Computed properties of MoTaV2O8 (Cm)

MoTaV2O8 was modelled from MoV3O8 (Cm; itself made from VO2 by substitution) by replacing 33.3% of the V by Ta in an ordered pattern.

Method
The DFT code relaxed the cell in PBE, with the DFT code's soft PAW datasets, plane waves to 420 eV, Gaussian smearing of 0.1 eV. A copy was also relaxed with the machine-learned potential SevenNet-0 and r2SCAN.

Computing times, on virtual CPUs of a shared Intel Xeon (Granite Rapids) server
Method | k-points | One run
PBE | 9×9×5 | 2.2 min on 8 CPUs
r2SCAN | 9×9×5 | 79 s on 12 CPUs
HSE06 | 5×5×3 | 9 min on 6 CPUs
SevenNet-0 | n/a | under 1 s on 1 CPU
One run is the wall time to compute the 12-atom cell from scratch, at fixed geometry with those k-points, plus any analysis of its bands, orbitals and charges, which differs between methods.

Bulk MoTaV2O8 was computed with parallel spins. At its relaxed geometry under PBE, the lower of two antiparallel starts ends about 35 meV per magnetic atom higher, and no other order was tried.

Properties
Property | PBE | SevenNet-0 | r2SCAN
Band gap (eV) | 0.00 | n/a | 0.25
Formation energy (eV/atom) | −2.302 | n/a | n/a
Spin moment per atom (μB) | 0.42 | n/a | 0.42
Volume per atom (Å³) | 12.76 | 13.37 | 12.66
Bulk modulus (GPa) | n/a | 128 | n/a

It has no band gap in PBE.

Stability
At 0 K, SevenNet-0 finds no imaginary vibration at the zone centre.

Structure
The crystal is monoclinic (Cm). Its primitive cell in POSCAR format:
MoTaV2O8
1.0
6.2074 -1.9263 -0.0076
6.2074 1.9263 -0.0076
-1.9232 0 6.4067
O Ta V Mo
8 1 2 1
Direct
0.6329 0.6329 0.9943
0.3654 0.3654 0.0082
0.7679 0.7679 0.6575
0.2315 0.2315 0.3415
0.5616 0.5616 0.3711
0.4393 0.4393 0.6284
0.8605 0.8605 0.3033
0.1406 0.1406 0.7003
0.6944 0.6944 0.2721
0.5985 0.5985 0.688
0.4001 0.4001 0.3034
0.3073 0.3073 0.7318